Crystal record: Ga2Al4NSb5 (P3m1)

This crystal was modelled from Ga2Al4NP5 (P3m1; itself made from AlP by substitution) by replacing P by Sb.

How was it computed?
We optimised the atoms and lattice with plane-wave PBEsol in VASP, keeping the symmetry. We then ran LAK (VASP) on the result. For comparison we relaxed it with the machine-learned potential PET-OMAD-S.

Computing times, on virtual CPUs of a shared server
Method | k-points | One run
PBEsol (VASP) | 9×9×2 | 5.2 min on 1 CPU
LAK (VASP) | 9×9×2 | 33 min on 2 CPUs
HSE06 (VASP) | 5×5×1 | 7.2 min on 8 CPUs
PET-OMAD-S | n/a | under 1 s on 1 CPU
One run is the wall time to compute the 12-atom cell from scratch, at fixed geometry with those k-points, plus any analysis of its bands, orbitals and charges, which differs between methods.

A machine-learned potential finds that this structure, once disturbed, distorts and gains at least 88 meV per atom. The density of states is a broadened average over interpolated bands, and can be 20% or more from the value at the Fermi level itself.

Where are the atoms?
data_Ga2Al4NSb5
_symmetry_space_group_name_H-M 'P3m1'
_symmetry_Int_Tables_number 156
_cell_length_a 4.194
_cell_length_b 4.194
_cell_length_c 20.592
_cell_angle_alpha 90
_cell_angle_beta 90
_cell_angle_gamma 120
loop_
_atom_site_label
_atom_site_fract_x
_atom_site_fract_y
_atom_site_fract_z
N1 0.3333 0.6667 0.9558
Al1 0.3333 0.6667 0.1506
Al2 0 0 0.3287
Al3 0 0 0.682
Al4 0.3333 0.6667 0.8658
Sb1 0 0 0.104
Sb2 0.3333 0.6667 0.2806
Sb3 0 0 0.4585
Sb4 0.3333 0.6667 0.6334
Sb5 0 0 0.8107
Ga1 0 0 0.9746
Ga2 0.3333 0.6667 0.5054

What is known of its stability?
At 0 K, PET-OMAD-S finds it unstable, with imaginary vibration at the zone centre (down to 127i cm⁻¹). In PBEsol it is unstable against its elements.

What does the calculation predict?
Property | PBEsol | PET-OMAD-S | LAK
Formation energy (eV/atom) | 0.036 | 0.021 | n/a
Volume per atom (Å³) | 26.14 | 25.91 | n/a
Density of states within 0.4 eV of E_F (states/eV per atom) | 0.16 | n/a | 0.11

It has no band gap in PBEsol.